Relaxed structures: Mg2SnGeP4

In Mg2SnGeP4, every Mg atom was replaced by Sr or Hg. Each began in the structure of Mg2SnGeP4, and the atoms and the lattice relaxed within its symmetry.

Mg2SnGeP4 (I-4), relaxed in PBEsol (VASP):
{"group": "I-4", "cell": {"a": 5.82, "c": 11.03}, "sites": [["Ge", "2c", 0, 0.5, 0.25], ["Mg", "2a", 0, 0, 0], ["Mg", "2d", 0, 0.5, 0.75], ["P", "8g", 0.2334, 0.2651, 0.369], ["Sn", "2b", 0, 0, 0.5]]}

Mg2SnGeP4 (I-4), relaxed in WC (GPAW):
{"group": "I-4", "cell": {"a": 5.823, "c": 11.037}, "sites": [["Ge", "2c", 0, 0.5, 0.25], ["Mg", "2a", 0, 0, 0], ["Mg", "2d", 0, 0.5, 0.75], ["P", "8g", 0.2338, 0.2645, 0.3692], ["Sn", "2b", 0, 0, 0.5]]}

Mg2SnGeP4 (I-4), relaxed in HSE03 (VASP):
{"group": "I-4", "cell": {"a": 5.82, "c": 11.082}, "sites": [["Ge", "2c", 0, 0.5, 0.25], ["Mg", "2a", 0, 0, 0], ["Mg", "2d", 0, 0.5, 0.75], ["P", "8g", 0.2326, 0.2649, 0.3692], ["Sn", "2b", 0, 0, 0.5]]}

Mg2SnGeP4 (I-4), relaxed in HSE06 (VASP):
{"group": "I-4", "cell": {"a": 5.815, "c": 11.067}, "sites": [["Ge", "2c", 0, 0.5, 0.25], ["Mg", "2a", 0, 0, 0], ["Mg", "2d", 0, 0.5, 0.75], ["P", "8g", 0.2324, 0.2648, 0.3692], ["Sn", "2b", 0, 0, 0.5]]}

Mg2SnGeP4 (I-4), relaxed in AM05 (SIESTA):
{"group": "I-4", "cell": {"a": 5.851, "c": 11.142}, "sites": [["Ge", "2c", 0, 0.5, 0.25], ["Mg", "2a", 0, 0, 0], ["Mg", "2d", 0, 0.5, 0.75], ["P", "8g", 0.2341, 0.2647, 0.3692], ["Sn", "2b", 0, 0, 0.5]]}

Sr2SnGeP4 (I-4), unstable to distortion according to a learned potential, relaxed in PBEsol (VASP):
{"group": "I-4", "cell": {"a": 7.067, "c": 8.055}, "sites": [["Ge", "2c", 0, 0.5, 0.25], ["P", "8g", 0.181, 0.2634, 0.3691], ["Sn", "2b", 0, 0, 0.5], ["Sr", "2a", 0, 0, 0], ["Sr", "2d", 0, 0.5, 0.75]]}

Sr2SnGeP4 (I-4), unstable to distortion according to a learned potential, relaxed in WC (GPAW):
{"group": "I-4", "cell": {"a": 7.072, "c": 8.075}, "sites": [["Ge", "2c", 0, 0.5, 0.25], ["P", "8g", 0.1814, 0.2629, 0.3695], ["Sn", "2b", 0, 0, 0.5], ["Sr", "2a", 0, 0, 0], ["Sr", "2d", 0, 0.5, 0.75]]}

Sr2SnGeP4 (I-4), unstable to distortion according to a learned potential, relaxed in HSE06 (VASP):
{"group": "I-4", "cell": {"a": 7.05, "c": 8.366}, "sites": [["Ge", "2c", 0, 0.5, 0.25], ["P", "8g", 0.1777, 0.2637, 0.3702], ["Sn", "2b", 0, 0, 0.5], ["Sr", "2a", 0, 0, 0], ["Sr", "2d", 0, 0.5, 0.75]]}

Sr2SnGeP4 (I-4), unstable to distortion according to a learned potential, relaxed in AM05 (SIESTA):
{"group": "I-4", "cell": {"a": 7.117, "c": 8.061}, "sites": [["Ge", "2c", 0, 0.5, 0.25], ["P", "8g", 0.1818, 0.2635, 0.3701], ["Sn", "2b", 0, 0, 0.5], ["Sr", "2a", 0, 0, 0], ["Sr", "2d", 0, 0.5, 0.75]]}

Hg2SnGeP4 (I-4), relaxed in WC (GPAW):
{"group": "I-4", "cell": {"a": 5.801, "c": 11.288}, "sites": [["Ge", "2c", 0, 0.5, 0.25], ["Hg", "2a", 0, 0, 0], ["Hg", "2d", 0, 0.5, 0.75], ["P", "8g", 0.2339, 0.264, 0.3693], ["Sn", "2b", 0, 0, 0.5]]}

Hg2SnGeP4 (I-4), relaxed in HSE03 (VASP):
{"group": "I-4", "cell": {"a": 5.821, "c": 11.304}, "sites": [["Ge", "2c", 0, 0.5, 0.25], ["Hg", "2a", 0, 0, 0], ["Hg", "2d", 0, 0.5, 0.75], ["P", "8g", 0.2307, 0.2644, 0.3692], ["Sn", "2b", 0, 0, 0.5]]}

Hg2SnGeP4 (I-4), relaxed in AM05 (SIESTA):
{"group": "I-4", "cell": {"a": 5.781, "c": 11.371}, "sites": [["Ge", "2c", 0, 0.5, 0.25], ["Hg", "2a", 0, 0, 0], ["Hg", "2d", 0, 0.5, 0.75], ["P", "8g", 0.236, 0.7388, 0.1307], ["Sn", "2b", 0, 0, 0.5]]}
